Relaxed structures: Cu2CdSiTe4

In Cu2CdSiTe4, one Cd atom in 4 was replaced by V, Cr or Pd. All runs used one cell of 32 atoms, in which the atoms and the lattice relaxed.

V substituting for Cd in Cu2CdSiTe4 (I-42m), 1 in 4, spin-polarized, relaxed in r2SCAN:
{"group": "I-4m2", "cell": {"a": 8.69, "c": 23.552}, "sites": [["Cd", "2b", 0, 0, 0.5], ["Cd", "2c", 0, 0.5, 0.25], ["Cd", "2d", 0, 0.5, 0.75], ["Cu", "16j", 0.2463, 0.2487, 0.124], ["Si", "4e", 0, 0, 0.2515], ["Si", "4f", 0, 0.5, 0.5008], ["Te", "8i", 0, 0.2284, 0.8167], ["Te", "8i", 0, 0.2319, 0.3187], ["Te", "8i", 0, 0.2628, 0.0634], ["Te", "8i", 0, 0.2703, 0.568], ["V", "2a", 0, 0, 0]]}

V substituting for Cd in Cu2CdSiTe4 (I-42m), 1 in 4, spin-polarized, relaxed in PBEsol:
{"group": "I-4m2", "cell": {"a": 8.605, "c": 23.36}, "sites": [["Cd", "2b", 0, 0, 0.5], ["Cd", "2c", 0, 0.5, 0.25], ["Cd", "2d", 0, 0.5, 0.75], ["Cu", "16j", 0.2459, 0.2481, 0.1239], ["Si", "4e", 0, 0, 0.2519], ["Si", "4f", 0, 0.5, 0.5008], ["Te", "8i", 0, 0.2298, 0.8171], ["Te", "8i", 0, 0.2342, 0.3197], ["Te", "8i", 0, 0.2585, 0.0635], ["Te", "8i", 0, 0.2687, 0.5687], ["V", "2a", 0, 0, 0]]}

Cr substituting for Cd in Cu2CdSiTe4 (I-42m), 1 in 4, spin-polarized, relaxed in r2SCAN:
{"group": "I-4m2", "cell": {"a": 8.711, "c": 23.424}, "sites": [["Cd", "2b", 0, 0, 0.5], ["Cd", "2c", 0, 0.5, 0.25], ["Cd", "2d", 0, 0.5, 0.75], ["Cr", "2a", 0, 0, 0], ["Cu", "16j", 0.2455, 0.2491, 0.1236], ["Si", "4e", 0, 0, 0.2514], ["Si", "4f", 0, 0.5, 0.501], ["Te", "8i", 0, 0.2281, 0.817], ["Te", "8i", 0, 0.232, 0.3188], ["Te", "8i", 0, 0.2648, 0.0628], ["Te", "8i", 0, 0.2702, 0.5682]]}

Cr substituting for Cd in Cu2CdSiTe4 (I-42m), 1 in 4, spin-polarized, relaxed in PBEsol:
{"group": "I-4m2", "cell": {"a": 8.59, "c": 23.411}, "sites": [["Cd", "2b", 0, 0, 0.5], ["Cd", "2c", 0, 0.5, 0.25], ["Cd", "2d", 0, 0.5, 0.75], ["Cr", "2a", 0, 0, 0], ["Cu", "16j", 0.2459, 0.2486, 0.1238], ["Si", "4e", 0, 0, 0.2516], ["Si", "4f", 0, 0.5, 0.5005], ["Te", "8i", 0, 0.23, 0.8174], ["Te", "8i", 0, 0.2338, 0.3194], ["Te", "8i", 0, 0.2598, 0.0637], ["Te", "8i", 0, 0.2687, 0.5685]]}

Cr substituting for Cd in Cu2CdSiTe4 (I-42m), 1 in 4, spin-polarized, relaxed in HSE06:
{"group": "I-4m2", "cell": {"a": 8.745, "c": 23.497}, "sites": [["Cd", "2b", 0, 0, 0.5], ["Cd", "2c", 0, 0.5, 0.25], ["Cd", "2d", 0, 0.5, 0.75], ["Cr", "2a", 0, 0, 0], ["Cu", "16j", 0.245, 0.2492, 0.1237], ["Si", "4e", 0, 0, 0.2514], ["Si", "4f", 0, 0.5, 0.5022], ["Te", "8i", 0, 0.2265, 0.8161], ["Te", "8i", 0, 0.2303, 0.3177], ["Te", "8i", 0, 0.2682, 0.0613], ["Te", "8i", 0, 0.271, 0.5678]]}

Pd substituting for Cd in Cu2CdSiTe4 (I-42m), 1 in 4, relaxed in r2SCAN:
{"group": "I-4m2", "cell": {"a": 8.669, "c": 23.443}, "sites": [["Cd", "2b", 0, 0, 0.5], ["Cd", "2c", 0, 0.5, 0.25], ["Cd", "2d", 0, 0.5, 0.75], ["Cu", "16j", 0.2425, 0.2487, 0.1225], ["Pd", "2a", 0, 0, 0], ["Si", "4e", 0, 0, 0.2519], ["Si", "4f", 0, 0.5, 0.5001], ["Te", "8i", 0, 0.2281, 0.8171], ["Te", "8i", 0, 0.2333, 0.3196], ["Te", "8i", 0, 0.2584, 0.0609], ["Te", "8i", 0, 0.2704, 0.568]]}

Pd substituting for Cd in Cu2CdSiTe4 (I-42m), 1 in 4, relaxed in PBEsol:
{"group": "I-4m2", "cell": {"a": 8.554, "c": 23.445}, "sites": [["Cd", "2b", 0, 0, 0.5], ["Cd", "2c", 0, 0.5, 0.25], ["Cd", "2d", 0, 0.5, 0.75], ["Cu", "16j", 0.244, 0.2485, 0.123], ["Pd", "2a", 0, 0, 0], ["Si", "4e", 0, 0, 0.2518], ["Si", "4f", 0, 0.5, 0.0009], ["Te", "8i", 0, 0.2302, 0.8177], ["Te", "8i", 0, 0.2349, 0.3201], ["Te", "8i", 0, 0.254, 0.0625], ["Te", "8i", 0, 0.2693, 0.568]]}
